Crystal record: Ba7SrSi16 (Pm)

Ba7SrSi16 was built from BaSi2 (Pnma) by replacing 12.5% of the Ba by Sr in an ordered pattern.

The geometry is from r2SCAN (our DFT code, 500 eV cutoff) under symmetry constraints. Single-point runs followed with the hybrid HSE06 (Quantum ESPRESSO).

Computing times, on virtual CPUs of a shared AMD EPYC server
Method | k-points | One run
r2SCAN (our DFT code) | 3×3×2 | 80 s on 2 CPUs
HSE06 (Quantum ESPRESSO) | 1×2×1 | not given
One run is the wall time to compute the 24-atom cell from scratch, at fixed geometry with those k-points, plus any analysis of its bands, orbitals and charges, which differs between methods.

The HSE06 k-mesh misses a band edge, which was reached by a step of 0.22 eV along the r2SCAN bands.

Property | r2SCAN | HSE06
Band gap (eV) | 1.01 | 1.33
Formation energy (eV/atom) | −0.451 | n/a
Volume per atom (Å³) | 28.98 | n/a

In r2SCAN the gap is indirect; the valence edge is mainly Si p; the conduction edge is mainly Si p and Ba d. PBEsol in our DFT code disagrees on the band gap, giving 0.60 eV.

At 0 K, r2SCAN finds no imaginary vibration at the zone centre.

data_Ba7SrSi16
_symmetry_space_group_name_H-M 'Pm'
_symmetry_Int_Tables_number 6
_cell_length_a 8.943
_cell_length_b 6.727
_cell_length_c 11.561
_cell_angle_alpha 90
_cell_angle_beta 90.1
_cell_angle_gamma 90
loop_
_atom_site_label
_atom_site_fract_x
_atom_site_fract_y
_atom_site_fract_z
Si1 0.6969 0 0.9646
Si2 0.3058 0.5 0.0311
Si3 0.7977 0.5 0.4675
Si4 0.2007 0 0.5377
Si5 0.9159 0 0.0874
Si6 0.0884 0.5 0.9074
Si7 0.5768 0.5 0.5879
Si8 0.4192 0 0.4159
Si9 0.6954 0.1774 0.1432
Si10 0.3101 0.3223 0.8525
Si11 0.797 0.3216 0.6455
Si12 0.1978 0.177 0.359
Sr1 0.5114 0 0.6951
Ba1 0.4857 0.5 0.3057
Ba2 0.9888 0.5 0.1928
Ba3 0.0136 0 0.8054
Ba4 0.8389 0 0.4064
Ba5 0.1563 0.5 0.5957
Ba6 0.662 0.5 0.9043
Ba7 0.3413 0 0.0946